Fe2Co2Ni (Imm2)

Fe2Co2Ni was modelled from Fe2Ni3 (Immm; itself made from Ni by substitution) by replacing 66.7% of the Ni by Co in an ordered pattern.

Method
VASP relaxed the cell in PBE, with PBE PAW potentials (Fe, Co, Ni), a 450 eV cutoff, Gaussian smearing of 0.1 eV.

Computing times, on virtual CPUs of a shared server
Method | k-points | One run
PBE (VASP) | 16×16×16 | 3.1 min on 16 CPUs
One run is the wall time to compute the 5-atom cell from scratch, at fixed geometry with those k-points, plus any analysis of its bands, orbitals and charges, which differs between methods.

The density of states is a broadened average over interpolated bands, and can be 20% or more from the value at the Fermi level itself. The spins were started parallel, and another order may lie lower.

Structure
The crystal is orthorhombic (Imm2). Its primitive cell in JSON:
{"lattice_angstrom": [[-2.5274, 0.0, 0.0], [0.0, 3.4664, 0.0], [1.2637, -1.7332, -6.4176]], "species": ["Fe", "Fe", "Co", "Co", "Ni"], "fractional": [[0.8979, 0.8979, 0.7957], [0.1013, 0.1013, 0.2027], [0.3002, 0.3002, 0.6003], [0.4997, 0.4997, 0.9993], [0.701, 0.701, 0.402]]}

Properties
Property | PBE
Formation energy (eV/atom) | 0.009
Spin moment per atom (μB) | 1.80
Volume per atom (Å³) | 11.25
Density of states within 0.4 eV of E_F (states/eV per atom) | 1.07

It has no band gap in PBE, and the states at the Fermi level are mainly Co d and Fe d. The machine-learned potential MACE-MPA-0 has no result, as it relaxes the crystal to another structure.

Experiment
A sample of this composition has been made, with a cell that fits Im-3m (Pikula et al., 2007).